Relaxed structures: Pt5Ag

One point defect at a time was put into Pt5Ag: Ag vacancy; Pt vacancy (site 1 of 3). The perfect cell has 24 atoms. Its lattice was held, and the atoms relaxed.

A neutral Ag vacancy in Pt5Ag (P4/mmm), 24-atom cell, relaxed in r2SCAN:
{"group": "I4/mmm", "cell": {"a": 5.561, "c": 24.178}, "sites": [["Ag", "2a", 0, 0, 0], ["Ag", "4c", 0, 0.5, 0], ["Pt", "4e", 0, 0, 0.1686], ["Pt", "4e", 0, 0, 0.3322], ["Pt", "8f", 0.25, 0.25, 0.25], ["Pt", "8g", 0, 0.5, 0.1677], ["Pt", "16m", 0.2476, 0.2476, 0.414]]}

A neutral Ag vacancy in Pt5Ag (P4/mmm), 24-atom cell, relaxed in PBEsol:
{"group": "I4/mmm", "cell": {"a": 5.532, "c": 23.938}, "sites": [["Ag", "2a", 0, 0, 0], ["Ag", "4c", 0, 0.5, 0], ["Pt", "4e", 0, 0, 0.1681], ["Pt", "4e", 0, 0, 0.3326], ["Pt", "8f", 0.25, 0.25, 0.25], ["Pt", "8g", 0, 0.5, 0.1673], ["Pt", "16m", 0.2476, 0.2476, 0.4146]]}

A neutral Pt vacancy (site 1 of 3) in Pt5Ag (P4/mmm), 24-atom cell, relaxed in r2SCAN:
{"group": "I4/mmm", "cell": {"a": 5.561, "c": 24.178}, "sites": [["Ag", "8f", 0.25, 0.25, 0.25], ["Pt", "2b", 0, 0, 0.5], ["Pt", "4c", 0, 0.5, 0], ["Pt", "4e", 0, 0, 0.1603], ["Pt", "4e", 0, 0, 0.3357], ["Pt", "8g", 0, 0.5, 0.16], ["Pt", "16m", 0.2475, 0.2475, 0.0784]]}

A neutral Pt vacancy (site 1 of 3) in Pt5Ag (P4/mmm), 24-atom cell, relaxed in PBEsol:
{"group": "I4/mmm", "cell": {"a": 5.532, "c": 23.938}, "sites": [["Ag", "8f", 0.25, 0.25, 0.25], ["Pt", "2b", 0, 0, 0.5], ["Pt", "4c", 0, 0.5, 0], ["Pt", "4e", 0, 0, 0.1611], ["Pt", "4e", 0, 0, 0.3358], ["Pt", "8g", 0, 0.5, 0.1607], ["Pt", "16m", 0.2474, 0.2474, 0.0789]]}
